Relaxed structures: AuSnSb2

In AuSnSb2, every Au atom was replaced by Cu, Pd, Ag or In. Each began in the structure of AuSnSb2, and the atoms and the lattice relaxed within its symmetry.

AuSnSb2 (Cmmm), relaxed in AM05 (VASP):
{"group": "Cmmm", "cell": {"a": 5.879, "b": 8.25, "c": 4.153}, "sites": [["Au", "2a", 0, 0, 0], ["Sb", "4j", 0, 0.2205, 0.5], ["Sn", "2b", 0, 0.5, 0]]}

AuSnSb2 (Cmmm), relaxed in mBEEF (VASP):
{"group": "Cmmm", "cell": {"a": 5.881, "b": 8.249, "c": 4.138}, "sites": [["Au", "2a", 0, 0, 0], ["Sb", "4j", 0, 0.2199, 0.5], ["Sn", "2b", 0, 0.5, 0]]}

AuSnSb2 (Cmmm), relaxed in HISS (our DFT code):
{"group": "Cmmm", "cell": {"a": 5.896, "b": 8.432, "c": 4.087}, "sites": [["Au", "2a", 0, 0, 0], ["Sb", "4j", 0, 0.2226, 0.5], ["Sn", "2b", 0, 0.5, 0]]}

AuSnSb2 (Cmmm), relaxed in LDA (SIESTA):
{"group": "Cmmm", "cell": {"a": 5.857, "b": 8.207, "c": 4.163}, "sites": [["Au", "2a", 0, 0, 0], ["Sb", "4j", 0, 0.2236, 0.5], ["Sn", "2b", 0, 0.5, 0]]}

CuSnSb2 (Cmmm), relaxed in r2SCAN (VASP):
{"group": "Cmmm", "cell": {"a": 5.78, "b": 8.296, "c": 4.042}, "sites": [["Cu", "2a", 0, 0, 0], ["Sb", "4j", 0, 0.205, 0.5], ["Sn", "2b", 0, 0.5, 0]]}

CuSnSb2 (Cmmm), relaxed in mBEEF (VASP):
{"group": "Cmmm", "cell": {"a": 5.699, "b": 8.245, "c": 4.001}, "sites": [["Cu", "2a", 0, 0, 0], ["Sb", "4j", 0, 0.2031, 0.5], ["Sn", "2b", 0, 0.5, 0]]}

CuSnSb2 (Cmmm), relaxed in HSE06 (our DFT code):
{"group": "Cmmm", "cell": {"a": 5.794, "b": 8.247, "c": 4.042}, "sites": [["Cu", "2a", 0, 0, 0], ["Sb", "4j", 0, 0.2064, 0.5], ["Sn", "2b", 0, 0.5, 0]]}

CuSnSb2 (Cmmm), relaxed in HISS (our DFT code):
{"group": "Cmmm", "cell": {"a": 5.786, "b": 8.204, "c": 4.038}, "sites": [["Cu", "2a", 0, 0, 0], ["Sb", "4j", 0, 0.2069, 0.5], ["Sn", "2b", 0, 0.5, 0]]}

CuSnSb2 (Cmmm), relaxed in LDA (SIESTA):
{"group": "Cmmm", "cell": {"a": 5.673, "b": 8.267, "c": 3.988}, "sites": [["Cu", "2a", 0, 0, 0], ["Sb", "4j", 0, 0.2034, 0.5], ["Sn", "2b", 0, 0.5, 0]]}

PdSnSb2 (Cmmm), relaxed in r2SCAN (VASP):
{"group": "Cmmm", "cell": {"a": 5.764, "b": 8.203, "c": 4.167}, "sites": [["Pd", "2a", 0, 0, 0], ["Sb", "4j", 0, 0.2073, 0.5], ["Sn", "2b", 0, 0.5, 0]]}

PdSnSb2 (Cmmm), relaxed in mBEEF (VASP):
{"group": "Cmmm", "cell": {"a": 5.681, "b": 8.158, "c": 4.137}, "sites": [["Pd", "2a", 0, 0, 0], ["Sb", "4j", 0, 0.2041, 0.5], ["Sn", "2b", 0, 0.5, 0]]}

PdSnSb2 (Cmmm), relaxed in HSE06 (our DFT code):
{"group": "Cmmm", "cell": {"a": 5.796, "b": 7.911, "c": 4.253}, "sites": [["Pd", "2a", 0, 0, 0], ["Sb", "4j", 0, 0.2048, 0.5], ["Sn", "2b", 0, 0.5, 0]]}

PdSnSb2 (Cmmm), relaxed in HISS (our DFT code):
{"group": "Cmmm", "cell": {"a": 5.792, "b": 7.874, "c": 4.242}, "sites": [["Pd", "2a", 0, 0, 0], ["Sb", "4j", 0, 0.2049, 0.5], ["Sn", "2b", 0, 0.5, 0]]}

PdSnSb2 (Cmmm), relaxed in LDA (SIESTA):
{"group": "Cmmm", "cell": {"a": 5.664, "b": 8.222, "c": 4.108}, "sites": [["Pd", "2a", 0, 0, 0], ["Sb", "4j", 0, 0.2068, 0.5], ["Sn", "2b", 0, 0.5, 0]]}

AgSnSb2 (Cmmm), unstable to distortion according to a learned potential, relaxed in r2SCAN (VASP):
{"group": "Cmmm", "cell": {"a": 5.984, "b": 8.314, "c": 4.213}, "sites": [["Ag", "2a", 0, 0, 0], ["Sb", "4j", 0, 0.2293, 0.5], ["Sn", "2b", 0, 0.5, 0]]}

AgSnSb2 (Cmmm), unstable to distortion according to a learned potential, relaxed in mBEEF (VASP):
{"group": "Cmmm", "cell": {"a": 5.92, "b": 8.224, "c": 4.194}, "sites": [["Ag", "2a", 0, 0, 0], ["Sb", "4j", 0, 0.2263, 0.5], ["Sn", "2b", 0, 0.5, 0]]}

AgSnSb2 (Cmmm), unstable to distortion according to a learned potential, relaxed in HSE06 (our DFT code):
{"group": "Cmmm", "cell": {"a": 6.013, "b": 8.507, "c": 4.084}, "sites": [["Ag", "2a", 0, 0, 0], ["Sb", "4j", 0, 0.2335, 0.5], ["Sn", "2b", 0, 0.5, 0]]}

AgSnSb2 (Cmmm), unstable to distortion according to a learned potential, relaxed in HISS (our DFT code):
{"group": "Cmmm", "cell": {"a": 6.01, "b": 8.482, "c": 4.077}, "sites": [["Ag", "2a", 0, 0, 0], ["Sb", "4j", 0, 0.2364, 0.5], ["Sn", "2b", 0, 0.5, 0]]}

AgSnSb2 (Cmmm), unstable to distortion according to a learned potential, relaxed in LDA (SIESTA):
{"group": "Cmmm", "cell": {"a": 5.861, "b": 8.263, "c": 4.156}, "sites": [["Ag", "2a", 0, 0, 0], ["Sb", "4j", 0, 0.2255, 0.5], ["Sn", "2b", 0, 0.5, 0]]}

InSnSb2 (Cmmm), unstable to distortion according to a learned potential, relaxed in AM05 (VASP):
{"group": "Cmmm", "cell": {"a": 6.015, "b": 8.608, "c": 4.327}, "sites": [["In", "2a", 0, 0, 0], ["Sb", "4j", 0, 0.2496, 0.5], ["Sn", "2b", 0, 0.5, 0]]}

InSnSb2 (Cmmm), unstable to distortion according to a learned potential, relaxed in r2SCAN (VASP):
{"group": "Cmmm", "cell": {"a": 6.062, "b": 8.671, "c": 4.371}, "sites": [["In", "2a", 0, 0, 0], ["Sb", "4j", 0, 0.25, 0.5], ["Sn", "2b", 0, 0.5, 0]]}

InSnSb2 (Cmmm), unstable to distortion according to a learned potential, relaxed in mBEEF (VASP):
{"group": "Cmmm", "cell": {"a": 6.022, "b": 8.614, "c": 4.327}, "sites": [["In", "2a", 0, 0, 0], ["Sb", "4j", 0, 0.2498, 0.5], ["Sn", "2b", 0, 0.5, 0]]}

InSnSb2 (Cmmm), unstable to distortion according to a learned potential, relaxed in HSE06 (our DFT code):
{"group": "Cmmm", "cell": {"a": 6.06, "b": 8.423, "c": 4.46}, "sites": [["In", "2a", 0, 0, 0], ["Sb", "4j", 0, 0.2487, 0.5], ["Sn", "2b", 0, 0.5, 0]]}

InSnSb2 (Cmmm), unstable to distortion according to a learned potential, relaxed in HISS (our DFT code):
{"group": "Cmmm", "cell": {"a": 6.047, "b": 8.442, "c": 4.412}, "sites": [["In", "2a", 0, 0, 0], ["Sb", "4j", 0, 0.2486, 0.5], ["Sn", "2b", 0, 0.5, 0]]}

InSnSb2 (Cmmm), unstable to distortion according to a learned potential, relaxed in LDA (SIESTA):
{"group": "Cmmm", "cell": {"a": 6.003, "b": 8.549, "c": 4.315}, "sites": [["In", "2a", 0, 0, 0], ["Sb", "4j", 0, 0.2482, 0.5], ["Sn", "2b", 0, 0.5, 0]]}

InSnSb2 (Cmmm), held on the lattice of AuSnSb2, relaxed in PBEsol (our DFT code):
{"group": "Cmmm", "cell": {"a": 5.883, "b": 8.247, "c": 4.158}, "sites": [["In", "2a", 0, 0, 0], ["Sb", "4j", 0, 0.2478, 0.5], ["Sn", "2b", 0, 0.5, 0]]}

InSnSb2 (Cmmm), held on the lattice of AuSnSb2, relaxed in r2SCAN (VASP):
{"group": "Cmmm", "cell": {"a": 5.952, "b": 8.294, "c": 4.178}, "sites": [["In", "2a", 0, 0, 0], ["Sb", "4j", 0, 0.2483, 0.5], ["Sn", "2b", 0, 0.5, 0]]}

InSnSb2 (Cmmm), held on the lattice of AuSnSb2, relaxed in mBEEF (VASP):
{"group": "Cmmm", "cell": {"a": 5.881, "b": 8.25, "c": 4.138}, "sites": [["In", "2a", 0, 0, 0], ["Sb", "4j", 0, 0.2479, 0.5], ["Sn", "2b", 0, 0.5, 0]]}

InSnSb2 (Cmmm), held on the lattice of AuSnSb2, relaxed in HSE06 (our DFT code):
{"group": "Cmmm", "cell": {"a": 5.916, "b": 8.464, "c": 4.096}, "sites": [["In", "2a", 0, 0, 0], ["Sb", "4j", 0, 0.2491, 0.5], ["Sn", "2b", 0, 0.5, 0]]}

InSnSb2 (Cmmm), held on the lattice of AuSnSb2, relaxed in HISS (our DFT code):
{"group": "Cmmm", "cell": {"a": 5.896, "b": 8.432, "c": 4.087}, "sites": [["In", "2a", 0, 0, 0], ["Sb", "4j", 0, 0.249, 0.5], ["Sn", "2b", 0, 0.5, 0]]}

InSnSb2 (Cmmm), held on the lattice of AuSnSb2, relaxed in LDA (SIESTA):
{"group": "Cmmm", "cell": {"a": 5.859, "b": 8.206, "c": 4.162}, "sites": [["In", "2a", 0, 0, 0], ["Sb", "4j", 0, 0.247, 0.5], ["Sn", "2b", 0, 0.5, 0]]}
